Crystal record: GePb2Si2C4Sn (P1)

This crystal was derived from GeSi4C4Sn (I-4; itself made from SiC by substitution) by replacing 50% of the Si by Pb in an ordered pattern.

The geometry is from r2SCAN (our DFT code, 500 eV cutoff). Values from the hybrid HSE06 (VASP) and PBEsol (our DFT code) follow a separate relaxation.

Computing times, on virtual CPUs of a shared AMD EPYC server
Method | k-points | One run
r2SCAN (our DFT code) | 6×6×6 | 2.7 min on 1 CPU
PBEsol (our DFT code) | 6×6×6 | 2.2 min on 1 CPU
LAK (VASP) | 6×6×6 | not given
mBEEF (VASP) | 6×6×6 | not given
r2SCANh (VASP) | 3×3×3 | not given
HSE06 (VASP) | 3×3×3 | not given
HSE06 (our DFT code) | 3×3×3 | 56 s on 1 CPU
One run is the wall time to compute the 10-atom cell from scratch, at fixed geometry with those k-points, plus any analysis of its bands, orbitals and charges, which differs between methods. Semilocal runs correct the energies, forces and stresses of r2SCANh (VASP), HSE06 (VASP) and HSE06 (our DFT code) for a coarse k-mesh, and a single run's time leaves them out.

Spin-orbit coupling is left out of the properties listed below, though the crystal holds Pb. The formation energy's elemental references include diamond-cubic C. The HSE06 k-mesh is coarse, which can put its gap about 0.1 eV off.

The crystal is triclinic (P1). Its primitive cell in extended XYZ format, in Å:
10
Lattice="-3.9455 4.0761 2.5485 4.02 -4.0123 2.5654 3.8777 3.9444 -2.4488" pbc="T T T"
C 3.271 2.18 1.406
C 1.486 -0.696 1.616
C 6.249 0.884 1.144
C 0.976 1.408 3.689
Si 4.803 1.785 0.293
Si 2.271 0.846 2.437
Pb -0.884 2.339 2.733
Pb 1.677 3.055 -0.108
Ge -0.044 4.32 1.345
Sn -0.059 7.946 0.1

At 0 K, r2SCAN finds no imaginary vibration at the zone centre. In r2SCAN it is unstable against its elements.

Property | Method and value
Band gap (eV) | r2SCAN gives 0.70, HSE06 gives 1.20, PBEsol gives 0.52
Formation energy (eV/atom) | r2SCAN gives 0.641, HSE06 gives 0.724, PBEsol gives 0.692
Volume per atom (Å³) | r2SCAN gives 16.19, HSE06 gives 15.97, PBEsol gives 16.04
Bulk modulus (GPa) | PBEsol gives 121
Harmonic-mean electron mass (m_e) | r2SCAN gives 0.105, HSE06 gives 0.305
Harmonic-mean hole mass (m_e) | r2SCAN gives 0.15, HSE06 gives 0.20, PBEsol gives 0.14

In r2SCAN the valence edge is mainly C p and Ge p.